Monoclinic Na4AgF4Br from first principles

Na4AgF4Br was derived from Ag5F4Br (I4/m) by replacing 80% of the Ag by Na in an ordered pattern.

r2SCAN: meta-GGA DFT (our DFT code), gave the structure
HSE06: hybrid DFT (our DFT code), relaxed for itself
PBEsol: plane-wave DFT (our DFT code), relaxed for itself

Computing times, on virtual CPUs of a shared AMD EPYC server
Method | k-points | One run
r2SCAN (our DFT code) | 8×8×8 | 3.5 min on 1 CPU
PBEsol (our DFT code) | 8×8×8 | 2.1 min on 1 CPU
HSE06 (our DFT code) | 3×3×3 | 62 s on 1 CPU
One run is the wall time to compute the 10-atom cell from scratch, at fixed geometry with those k-points, plus any analysis of its bands, orbitals and charges, which differs between methods. Semilocal runs correct the energies, forces and stresses of HSE06 (our DFT code) for a coarse k-mesh, and a single run's time leaves them out.

A machine-learned potential finds that this structure, once disturbed, distorts and gains at least 22 meV per atom. The formation energy's elemental references include the Br2 molecule. The HSE06 k-mesh is coarse, which can put its gap about 0.05 eV off.

data_Na4AgF4Br
_symmetry_space_group_name_H-M 'Cm'
_symmetry_Int_Tables_number 8
_cell_length_a 10.912
_cell_length_b 5.229
_cell_length_c 7.552
_cell_angle_alpha 90
_cell_angle_beta 132.59
_cell_angle_gamma 90
loop_
_atom_site_label
_atom_site_fract_x
_atom_site_fract_y
_atom_site_fract_z
F1 0.0892 0 0.7736
F2 0.8934 0 0.2067
F3 0.2803 0 0.3868
F4 0.7228 0 0.6211
Br1 0.4914 0 0.0002
Na1 0.0057 0 0.9882
Na2 0.1629 0 0.5457
Na3 0.8232 0 0.4403
Na4 0.6454 0 0.8196
Ag1 0.3855 0 0.2178

At 0 K, r2SCAN finds it unstable, with imaginary vibration at the zone centre (down to 99i cm⁻¹).

Property | Method and value
Band gap (eV) | r2SCAN gives 2.90, HSE06 gives 4.10, PBEsol gives 2.29
Formation energy (eV/atom) | r2SCAN gives −2.293, HSE06 gives −2.186, PBEsol gives −2.067
Volume per atom (Å³) | r2SCAN gives 15.86, HSE06 gives 16.57, PBEsol gives 16.04
Harmonic-mean electron mass (m_e) | r2SCAN gives 0.527, HSE06 gives 0.523, PBEsol gives 0.512

In r2SCAN the gap is indirect; the valence edge is mainly Ag d and F p. Local-orbital LDA in the program CP2K disagrees on the volume per atom, giving 14.66 Å³.